Computed properties of V5Sn (Cmmm)

V5Sn was derived from V5Al (Cmmm) by replacing Al by Sn.

How was it computed?
r2SCAN: meta-GGA DFT (our DFT code), gave the structure
PBEsol: plane-wave DFT (our DFT code), relaxed for itself

Computing times, on virtual CPUs of a shared AMD EPYC server
Method | k-points | One run
r2SCAN (our DFT code) | 9×9×12 | 77 s on 1 CPU
PBEsol (our DFT code) | 9×9×12 | 51 s on 1 CPU
TM (VASP) | 9×9×12 | not given
r2SCAN+SOC (our DFT code) | 9×9×12 | 1.7 min on 2 CPUs
HSE06 (our DFT code) | 7×7×10 | 61 s on 6 CPUs
One run is the wall time to compute the 6-atom cell from scratch, at fixed geometry with those k-points, plus any analysis of its bands, orbitals and charges, which differs between methods.

The plasma energy is the unscreened one, from the bands' slopes on the Fermi surface, which was sampled on a fine grid of its own, and not on the k-mesh. It is not the plasmon's energy, which is shifted by transitions between bands. Among metals that have been measured, Drude fits to optical data mostly come within 10% of such values for simple and noble metals. They are up to about 40% lower for transition metals and their compounds, and lower still for strongly correlated ones. The mean over directions is a root mean square. The resistivity is only the part that phonons cause in a perfect, ordered crystal, by the Boltzmann equation with harmonic phonons and no thermal expansion. In tests, half of 74 compounds measured 1.1 to 2 times r2SCAN's value, or 1.2 to 2.1 times PBEsol's, in part from their defects. A quarter measured more, carbides often several times as much, and a few about a third less than was computed. With a mean free path under about 3 nm a real metal's resistivity begins to saturate. That is left out, and may be why PBEsol puts titanium's and vanadium's about 25% high. Vanadium's is 60% high in r2SCAN, which makes its coupling too strong. The mean over directions is the inverse of the mean conductivity, and is near a polycrystal's value.

Where are the atoms?
The crystal is orthorhombic, Cmmm (No. 65), with a = 4.346 Å, b = 12.479 Å, c = 3.196 Å. Its sites are Sn 2c (0, 1/2, 1/2); V 2a (0, 0, 0), 4i (0, 0.3173, 0), 4j (0, 0.1626, 1/2).

What does the calculation predict?
Property | r2SCAN | PBEsol
Formation energy (eV/atom) | −0.057 | −0.052
Volume per atom (Å³) | 14.45 | 14.14
Resistivity from phonons at 300 K (mean over directions), in μΩ cm | 76.2 | 67.1
Drude plasma energy (mean over directions), in eV | 2.99 | 3.18

It has no band gap in r2SCAN, and the states at the Fermi level are mainly V d. It has none in HSE06 either.

What is known of its stability?
At 0 K, r2SCAN finds no imaginary vibration in a supercell of 216 atoms.